Crystal record: Ag3AuSn4 (Cmce)

Ag3AuSn4 was modelled from AuSn (P63/mmc) by replacing 75% of the Au by Ag in an ordered pattern.

How was it computed?
Structure relaxed by r2SCAN in the program VASP. Relaxed separately: PBEsol (VASP) and the machine-learned potential SevenNet-l3i5.

Computing times, on virtual CPUs of a shared Intel Xeon server
Method | k-points | One run
r2SCAN (VASP) | 6×5×5 | 3.2 min on 12 CPUs
PBEsol (VASP) | 6×5×5 | 3.3 min on 6 CPUs
rMS-RPBEl (VASP) | 6×5×5 | 5.4 min on 6 CPUs
SevenNet-l3i5 | n/a | under 1 s on 1 CPU
One run is the wall time to compute the 16-atom cell from scratch, at fixed geometry with those k-points, plus any analysis of its bands, orbitals and charges, which differs between methods.

The density of states is a broadened average over interpolated bands, and can be 20% or more from the value at the Fermi level itself.

What does the calculation predict?
Method | Formation energy (eV/atom) | Volume per atom (Å³) | Bulk modulus (GPa) | Density of states within 0.4 eV of E_F (states/eV per atom)
r2SCAN | 0.030 | 23.11 | n/a | 0.34
PBEsol | −0.067 | 22.47 | n/a | 0.35
SevenNet-l3i5 | −0.032 | 23.82 | 63 | n/a

It has no band gap in r2SCAN.

What is known of its stability?
At 0 K, SevenNet-l3i5 finds no imaginary vibration in a supercell of 32 atoms. In r2SCAN it is unstable against its elements.

Where are the atoms?
The crystal is orthorhombic (Cmce). Its primitive cell in POSCAR format:
Ag3AuSn4
1.0
0 0 5.5824
8.7876 0.0719 0
4.456 7.5743 0
Sn Ag Au
8 6 2
Direct
0.25 0.8344 0.3344
0.2504 0.8359 0.8359
0.2496 0.3359 0.3359
0.25 0.3344 0.8344
0.7496 0.1641 0.1641
0.75 0.1656 0.6656
0.75 0.6656 0.1656
0.7504 0.6641 0.6641
0 0 0
0 0 0.5
0 0.5 0
0.5 0 0.5
0.5 0.5 0
0.5 0.5 0.5
0 0.5 0.5
0.5 0 0